Relaxed structures: Cd2Zn2S3Se

In Cd2Zn2S3Se, one Cd atom in 12 (site 1 of 4) was replaced by Mg, Au or Hg. All runs used one cell of 48 atoms, in which the atoms and the lattice relaxed.

Cd2Zn2S3Se (R3m), relaxed in PBEsol:
{"group": "R3m", "cell": {"a": 3.974, "c": 79.373}, "sites": [["Cd", "3a", 0, 0, 0.1215], ["Cd", "3a", 0, 0, 0.254], ["Cd", "3a", 0, 0, 0.631], ["Cd", "3a", 0, 0, 0.8734], ["S", "3a", 0, 0, 0.0338], ["S", "3a", 0, 0, 0.1531], ["S", "3a", 0, 0, 0.2854], ["S", "3a", 0, 0, 0.405], ["S", "3a", 0, 0, 0.6626], ["S", "3a", 0, 0, 0.776], ["Se", "3a", 0, 0, 0.5256], ["Se", "3a", 0, 0, 0.9061], ["Zn", "3a", 0, 0, 0.0046], ["Zn", "3a", 0, 0, 0.3758], ["Zn", "3a", 0, 0, 0.495], ["Zn", "3a", 0, 0, 0.7469]]}

Mg substituting for Cd (site 1 of 4) in Cd2Zn2S3Se (R3m), 1 in 12, relaxed in r2SCAN:
48
Lattice="-5.997 -3.4624 0.0001 5.997 -3.4624 0 1.9987 1.1539 26.6166" pbc="T T T"
Zn -1.988 -3.456 0.351
Zn 1.988 -3.456 0.351
Zn 0 -0.013 0.351
S -1.995 -3.46 2.681
S 1.995 -3.46 2.681
S 0 -0.005 2.681
Zn 0 -4.618 3.375
Zn 3.996 -4.616 3.375
Zn 2 -1.153 3.375
S 0 -4.618 5.706
S 3.997 -4.616 5.706
S 2 -1.154 5.706
Zn -3.998 -2.308 6.396
Zn 0 -2.308 6.393
Zn 3.998 -2.308 6.396
S -3.998 -2.308 8.718
S 0 -2.308 8.716
S 3.998 -2.308 8.718
Cd -1.999 -3.462 9.698
Cd 1.999 -3.462 9.698
Cd 0 -0.001 9.698
S -1.999 -3.463 12.233
S 1.999 -3.462 12.233
S 0 0 12.233
Zn 0 -4.617 12.922
Zn -1.999 -1.154 12.922
Zn 1.999 -1.154 12.925
Se 0 -4.617 15.361
Se -1.999 -1.154 15.361
Se 1.999 -1.154 15.365
Cd 1.999 -5.769 16.526
Cd -0.001 -2.309 16.526
Cd 3.999 -2.309 16.526
Se 1.999 -5.763 19.143
Se -0.007 -2.313 19.142
Se 4.005 -2.313 19.142
Cd -2.007 -3.467 20.315
Cd 1.999 -3.453 20.315
Cd 0.008 -0.005 20.315
S -2.061 -3.498 22.831
S 1.999 -3.392 22.831
S 0.061 -0.036 22.831
Cd 0 -4.617 23.758
Cd -1.999 -1.154 23.758
Mg 1.999 -1.154 23.751
S 1.999 -1.154 26.215
S 0 -4.617 26.29
S -1.999 -1.154 26.29

Mg substituting for Cd (site 1 of 4) in Cd2Zn2S3Se (R3m), 1 in 12, relaxed in PBEsol:
48
Lattice="-5.9539 -3.4375 0.0001 5.9539 -3.4375 -0.0001 1.9843 1.1456 26.4133" pbc="T T T"
Zn -1.976 -3.432 0.344
Zn 1.976 -3.432 0.344
Zn 0 -0.01 0.344
S -1.982 -3.436 2.663
S 1.982 -3.436 2.663
S 0 -0.003 2.663
Zn 0 -4.585 3.348
Zn 3.968 -4.583 3.348
Zn 1.986 -1.145 3.348
S 0 -4.584 5.669
S 3.969 -4.583 5.669
S 1.985 -1.146 5.669
Zn -3.969 -2.292 6.349
Zn 0 -2.292 6.347
Zn 3.969 -2.292 6.349
S -3.969 -2.292 8.659
S 0 -2.292 8.658
S 3.969 -2.292 8.659
Cd -1.985 -3.438 9.626
Cd 1.984 -3.437 9.626
Cd 0 -0.001 9.626
S -1.985 -3.438 12.14
S 1.985 -3.437 12.139
S 0 0 12.139
Zn 0 -4.583 12.817
Zn -1.985 -1.146 12.817
Zn 1.985 -1.146 12.819
Se 0 -4.583 15.245
Se -1.985 -1.146 15.245
Se 1.985 -1.146 15.248
Cd 1.985 -5.728 16.402
Cd -0.001 -2.292 16.401
Cd 3.971 -2.292 16.402
Se 1.984 -5.721 18.994
Se -0.007 -2.296 18.994
Se 3.976 -2.296 18.994
Cd -1.992 -3.442 20.159
Cd 1.984 -3.429 20.159
Cd 0.007 -0.005 20.159
S -2.036 -3.467 22.649
S 1.984 -3.379 22.649
S 0.05 -0.03 22.649
Cd 0 -4.584 23.573
Cd -1.985 -1.146 23.573
Mg 1.984 -1.146 23.571
S 1.984 -1.146 26.029
S 0 -4.584 26.086
S -1.985 -1.146 26.086

Au substituting for Cd (site 1 of 4) in Cd2Zn2S3Se (R3m), 1 in 12, spin-polarized, relaxed in r2SCAN:
48
Lattice="-5.9654 -3.4441 0.0015 5.968 -3.4487 -0.0008 1.9834 1.1451 26.7656" pbc="T T T"
Zn -2 -3.453 0.364
Zn 1.99 -3.454 0.364
Zn 5.962 -3.445 0.364
S 1.996 -3.451 2.71
S -1.994 -3.449 2.71
S 5.967 -3.442 2.71
Zn 0.001 -4.592 3.399
Zn -1.986 -1.15 3.399
Zn 1.985 -1.152 3.397
S 0.001 -4.594 5.741
S 1.987 -1.151 5.74
S -1.988 -1.149 5.741
Zn -3.978 -2.297 6.423
Zn 0 -2.298 6.426
Zn 3.978 -2.3 6.421
S -3.979 -2.297 8.757
S -0.001 -2.299 8.759
S 3.977 -2.3 8.756
Cd -1.991 -3.448 9.739
Cd 1.988 -3.449 9.739
Cd -0.002 -0.001 9.739
S -1.991 -3.448 12.285
S 1.988 -3.449 12.285
S -0.003 -0.002 12.285
Zn -0.002 -4.597 12.97
Zn -1.991 -1.15 12.97
Zn 1.986 -1.152 12.972
Se -0.003 -4.595 15.421
Se -1.991 -1.152 15.421
Se 1.985 -1.152 15.424
Cd 1.985 -5.745 16.619
Cd -0.005 -2.301 16.625
Cd 3.975 -2.304 16.618
Se 1.977 -5.741 19.218
Se -0.003 -2.3 19.224
Se 3.975 -2.314 19.217
Cd -2.003 -3.454 20.432
Cd 1.984 -3.449 20.465
Cd -0.004 -0.004 20.465
S -2.055 -3.485 22.913
S 1.982 -3.356 22.938
S 0.075 -0.053 22.938
Cd -0.002 -4.607 23.872
Cd 3.968 -4.594 23.871
Au 2.052 -1.114 24.127
S -0.009 -4.6 26.417
S -1.998 -1.155 26.417
S 1.979 -1.156 26.511

Au substituting for Cd (site 1 of 4) in Cd2Zn2S3Se (R3m), 1 in 12, spin-polarized, relaxed in PBEsol:
48
Lattice="-5.924 -3.4202 0 5.9242 -3.4205 0 1.9745 1.14 26.5486" pbc="T T T"
Zn -1.977 -3.422 0.347
Zn 1.977 -3.422 0.347
Zn 5.924 -3.418 0.347
S -1.98 -3.424 2.683
S 1.98 -3.424 2.683
S 5.924 -3.414 2.683
Zn 0 -4.557 3.362
Zn -1.972 -1.142 3.362
Zn 1.971 -1.142 3.362
S 0 -4.559 5.695
S -1.974 -1.141 5.695
S 1.973 -1.141 5.695
Zn -3.95 -2.28 6.367
Zn 0 -2.28 6.371
Zn 3.949 -2.281 6.367
S -3.95 -2.28 8.69
S 0 -2.28 8.693
S 3.949 -2.281 8.69
Cd -1.976 -3.421 9.661
Cd 1.975 -3.421 9.661
Cd 0 0.001 9.661
S -1.975 -3.42 12.185
S 1.975 -3.42 12.185
S 0 0 12.185
Zn 0 -4.56 12.859
Zn -1.974 -1.14 12.859
Zn 1.975 -1.14 12.861
Se 0 -4.56 15.3
Se -1.974 -1.14 15.3
Se 1.975 -1.14 15.303
Cd 1.975 -5.699 16.497
Cd -0.001 -2.281 16.498
Cd 3.951 -2.281 16.497
Se 1.974 -5.7 19.072
Se 0 -2.281 19.073
Se 3.95 -2.281 19.072
Cd -1.975 -3.421 20.301
Cd 1.975 -3.421 20.303
Cd 0 0 20.303
S -2.049 -3.463 22.755
S 1.975 -3.333 22.756
S 0.076 -0.044 22.756
Cd 0 -4.561 23.675
Cd -1.975 -1.14 23.675
Au 1.977 -1.139 23.897
S 0 -4.561 26.196
S -1.975 -1.14 26.196
S 1.975 -1.14 26.273

Hg substituting for Cd (site 1 of 4) in Cd2Zn2S3Se (R3m), 1 in 12, relaxed in r2SCAN:
48
Lattice="-6.0056 -3.4673 0.0001 6.0056 -3.4674 0 2.0016 1.1556 26.7" pbc="T T T"
Zn -2.013 -3.474 0.387
Zn 2.013 -3.474 0.387
Zn 6.006 -3.454 0.387
S -2.003 -3.468 2.718
S 2.003 -3.468 2.718
S 6.006 -3.466 2.718
Zn 0 -4.623 3.412
Zn -2.001 -1.156 3.412
Zn 2.001 -1.156 3.412
S 0 -4.623 5.741
S -2.002 -1.156 5.741
S 2.001 -1.156 5.741
Zn -4.004 -2.312 6.43
Zn 0 -2.312 6.43
Zn 4.004 -2.312 6.429
S -4.004 -2.312 8.751
S 0 -2.312 8.751
S 4.004 -2.312 8.751
Cd -2.002 -3.467 9.729
Cd 2.002 -3.467 9.729
Cd 0 0 9.729
S -2.002 -3.467 12.263
S 2.002 -3.467 12.263
S 0 0 12.263
Zn 0 -4.623 12.952
Zn -2.002 -1.156 12.952
Zn 2.002 -1.156 12.952
Se 0 -4.623 15.39
Se -2.002 -1.156 15.39
Se 2.002 -1.156 15.39
Cd -4.004 -2.312 16.551
Cd 0 -2.312 16.551
Cd 4.004 -2.312 16.551
Se 2.002 -5.777 19.166
Se -0.002 -2.313 19.166
Se 4.005 -2.313 19.165
Cd -2.006 -3.469 20.335
Cd 2.002 -3.464 20.335
Cd 0.003 -0.002 20.335
S -1.995 -3.463 22.847
S 2.001 -3.476 22.847
S 5.998 -3.463 22.847
Cd 0 -4.623 23.841
Cd -2.002 -1.156 23.841
Hg 2.001 -1.156 23.898
S 0 -4.623 26.38
S -2.002 -1.156 26.38
S 2.002 -1.156 26.424

Hg substituting for Cd (site 1 of 4) in Cd2Zn2S3Se (R3m), 1 in 12, relaxed in PBEsol:
48
Lattice="-5.9622 -3.4423 0.0001 5.9622 -3.4423 0 1.9871 1.1473 26.4778" pbc="T T T"
Zn -1.997 -3.448 0.373
Zn 1.997 -3.448 0.373
Zn 5.962 -3.432 0.373
S -1.989 -3.443 2.693
S 1.989 -3.443 2.693
S 5.962 -3.441 2.693
Zn 0 -4.589 3.378
Zn -1.987 -1.148 3.378
Zn 1.987 -1.148 3.378
S 0 -4.589 5.697
S -1.987 -1.148 5.697
S 1.987 -1.148 5.697
Zn -3.975 -2.295 6.375
Zn 0 -2.295 6.376
Zn 3.975 -2.295 6.375
S -3.975 -2.295 8.685
S 0 -2.295 8.686
S 3.975 -2.295 8.685
Cd -1.988 -3.442 9.65
Cd 1.987 -3.442 9.65
Cd 0 0 9.65
S -1.987 -3.442 12.162
S 1.988 -3.442 12.162
S 0 0 12.162
Zn 0 -4.59 12.839
Zn -1.987 -1.147 12.839
Zn 1.987 -1.147 12.839
Se 0 -4.59 15.266
Se -1.987 -1.147 15.266
Se 1.987 -1.148 15.266
Cd -3.975 -2.295 16.418
Cd 0 -2.295 16.418
Cd 3.975 -2.295 16.418
Se 1.987 -5.736 19.01
Se -0.001 -2.296 19.01
Se 3.975 -2.296 19.01
Cd -1.99 -3.444 20.171
Cd 1.987 -3.44 20.171
Cd 0.001 -0.001 20.171
S 1.987 -3.452 22.659
S -1.979 -3.438 22.66
S 5.953 -3.438 22.659
Cd 0 -4.59 23.64
Cd -1.988 -1.148 23.64
Hg 1.987 -1.148 23.686
S 0 -4.59 26.156
S -1.988 -1.148 26.156
S 1.987 -1.148 26.195
